Relaxed structures: RuRhCo2Al4

A uniaxial stress strained RuRhCo2Al4 along [001]. Positive strain is tensile. Indices refer to the conventional cell of the ordered crystal (Pmm2). The atoms and the rest of the lattice relaxed, so that the only stress is the imposed one.

RuRhCo2Al4 (Pmm2), +0.5% uniaxial strain along [001], relaxed in PBEsol (VASP):
{"group": "Pmm2", "cell": {"a": 2.923, "b": 4.092, "c": 16.441}, "sites": [["Al", "1a", 0, 0, 0.252], ["Al", "1a", 0, 0, 0.5069], ["Al", "1a", 0, 0, 0.7479], ["Al", "1a", 0, 0, 0.9942], ["Al", "1b", 0, 0.5, 0.1235], ["Al", "1b", 0, 0.5, 0.3838], ["Al", "1b", 0, 0.5, 0.6268], ["Al", "1b", 0, 0.5, 0.8657], ["Co", "1c", 0.5, 0, 0.6282], ["Co", "1c", 0.5, 0, 0.8677], ["Co", "1d", 0.5, 0.5, 0.5091], ["Co", "1d", 0.5, 0.5, 0.7468], ["Rh", "1d", 0.5, 0.5, 0.2529], ["Rh", "1d", 0.5, 0.5, 0.9903], ["Ru", "1c", 0.5, 0, 0.1218], ["Ru", "1c", 0.5, 0, 0.3824]]}

RuRhCo2Al4 (Pmm2), +1% uniaxial strain along [001], relaxed in PBEsol (VASP):
{"group": "Pmm2", "cell": {"a": 2.919, "b": 4.089, "c": 16.523}, "sites": [["Al", "1a", 0, 0, 0.252], ["Al", "1a", 0, 0, 0.5068], ["Al", "1a", 0, 0, 0.7479], ["Al", "1a", 0, 0, 0.9943], ["Al", "1b", 0, 0.5, 0.1235], ["Al", "1b", 0, 0.5, 0.3837], ["Al", "1b", 0, 0.5, 0.6268], ["Al", "1b", 0, 0.5, 0.8658], ["Co", "1c", 0.5, 0, 0.6282], ["Co", "1c", 0.5, 0, 0.8677], ["Co", "1d", 0.5, 0.5, 0.5091], ["Co", "1d", 0.5, 0.5, 0.7468], ["Rh", "1d", 0.5, 0.5, 0.2529], ["Rh", "1d", 0.5, 0.5, 0.9903], ["Ru", "1c", 0.5, 0, 0.1218], ["Ru", "1c", 0.5, 0, 0.3823]]}

RuRhCo2Al4 (Pmm2), +1.5% uniaxial strain along [001], relaxed in PBEsol (VASP):
{"group": "Pmm2", "cell": {"a": 2.915, "b": 4.085, "c": 16.605}, "sites": [["Al", "1a", 0, 0, 0.252], ["Al", "1a", 0, 0, 0.5067], ["Al", "1a", 0, 0, 0.7479], ["Al", "1a", 0, 0, 0.9945], ["Al", "1b", 0, 0.5, 0.1236], ["Al", "1b", 0, 0.5, 0.3837], ["Al", "1b", 0, 0.5, 0.6268], ["Al", "1b", 0, 0.5, 0.8658], ["Co", "1c", 0.5, 0, 0.6282], ["Co", "1c", 0.5, 0, 0.8678], ["Co", "1d", 0.5, 0.5, 0.5091], ["Co", "1d", 0.5, 0.5, 0.7469], ["Rh", "1d", 0.5, 0.5, 0.2529], ["Rh", "1d", 0.5, 0.5, 0.9903], ["Ru", "1c", 0.5, 0, 0.1218], ["Ru", "1c", 0.5, 0, 0.3823]]}

RuRhCo2Al4 (Pmm2), +1.5% uniaxial strain along [001], other dimensions held, relaxed in PBEsol (VASP):
{"group": "Pmm2", "cell": {"a": 2.927, "b": 4.096, "c": 16.605}, "sites": [["Al", "1a", 0, 0, 0.252], ["Al", "1a", 0, 0, 0.5066], ["Al", "1a", 0, 0, 0.7479], ["Al", "1a", 0, 0, 0.9946], ["Al", "1b", 0, 0.5, 0.1236], ["Al", "1b", 0, 0.5, 0.3836], ["Al", "1b", 0, 0.5, 0.6267], ["Al", "1b", 0, 0.5, 0.8659], ["Co", "1c", 0.5, 0, 0.6281], ["Co", "1c", 0.5, 0, 0.8678], ["Co", "1d", 0.5, 0.5, 0.5091], ["Co", "1d", 0.5, 0.5, 0.7469], ["Rh", "1d", 0.5, 0.5, 0.2528], ["Rh", "1d", 0.5, 0.5, 0.9903], ["Ru", "1c", 0.5, 0, 0.1219], ["Ru", "1c", 0.5, 0, 0.3823]]}
